Orthorhombic BaNi2Nb2O9 from first principles

The starting structure is that of BaBi2Nb2O9 (Cmc21), with Bi replaced by Ni.

VASP relaxed the atoms and the lattice in PBE+U, with PBE PAW potentials (O, Ni_pv, Nb_pv, Ba_sv_GW), a 520 eV cutoff, Gaussian smearing of 0.05 eV, U = 6.2 eV on Ni d and 4×4×4 k-points along the computed cell's own vectors. r2SCAN was run once at that geometry, with no U, from the same starting spins. The spins are collinear and spin–orbit coupling is left out, so no moment has an orbital part. An atom's moment is the part within a sphere round it, so the atoms' moments needn't add up to the cell's. In a test, such moments on V to Ni lay typically 0.2 to 0.4 μB from measured ordered moments. In a test, a search of spin orders like the one below ended with antiparallel spins for three in four known antiferromagnets, and with parallel ones for seven in eight ferromagnets.

Computing times, on virtual CPUs of a shared Intel Xeon server
Method | k-points | Work | Runs | Total CPU time
PBE+U (VASP) | 4×4×4 | 1 cell of 28 atoms, relaxed | 10 | 67 h
r2SCAN (VASP) | 4×4×4 | 1 cell of 28 atoms, fixed geometry | 1 | 12 h
A total includes any relaxation, mostly from another method's geometry, and further runs for band edges, spin states, other properties or references, whose cells and meshes can differ.

A machine-learned potential finds that the relaxed structure, once disturbed, distorts and gains about 15 meV per atom or more. The atoms moved far, or the cell changed much in shape, as it relaxed. So its bonds may not be those of the starting structure. In a metal, r2SCAN tends to overstate moments. The PBE+U formation energy is against the pure elements, each relaxed by the same method but with no U on Ni. It includes the fitted corrections of Wang et al. (2021) that the Materials Project uses: −0.687 eV for each O and −2.541 eV for each Ni. In a test on known compounds, such values lay typically 0.05 eV per atom from measured enthalpies, and over 0.18 in one case of ten. It doesn't show whether the crystal is stable against other compounds.

The crystal is orthorhombic, Cmc21 (No. 36), with a = 24.142 Å, b = 5.639 Å, c = 5.596 Å. These and the sites are of the conventional cell, and the computed one has 28 atoms.

Element | Site | Position | Spin moment in PBE+U (μB) | Spin moment in r2SCAN (μB)
O | 8b | 0.2427, 0.3335, 0.3099 | −0.38 | 0.14
O | 8b | 0.0741, 0.4968, 0.1820 | −0.03 | 0.00
O | 8b | 0.3338, 0.1264, 0.4286 | −0.10 | 0.03
O | 8b | 0.0925, 0.0057, 0.6769 | −0.01 | 0.00
O | 4a | 0, 0.2203, 0.9320 | −0.03 | −0.01
Ni | 8b | 0.2863, 0.1021, 0.1309 | 1.56 | 1.24
Nb | 8b | 0.4085, 0.2443, 0.4430 | 0.03 | 0.02
Ba | 4a | 0, 0.2452, 0.4376 | 0.00 | 0.00

Net spin moment of the 28-atom cell: PBE+U gives 4.00 μB, r2SCAN gives 5.86 μB
Formation energy: PBE+U gives −2.257 eV/atom
Volume: PBE+U gives 13.60 Å³ per atom

In PBE+U the state given has antiparallel spins that don't cancel, and no gap or one of under 0.1 eV. Its spins started with sizes of 3 μB on Ni and 0.6 μB on Nb. The crystal was first relaxed from a start with parallel spins, and two other patterns of signs were then tried at that geometry. The first state is the one given. The nearest other had antiparallel spins that cancel, and lay 119 meV per atom of Ni above it. An order that wasn't tried may lie lower. The relaxation kept the symmetry of the atoms and their starting spins. Any distortions of under 0.02 Å were then averaged out. r2SCAN reached another spin state than PBE+U did.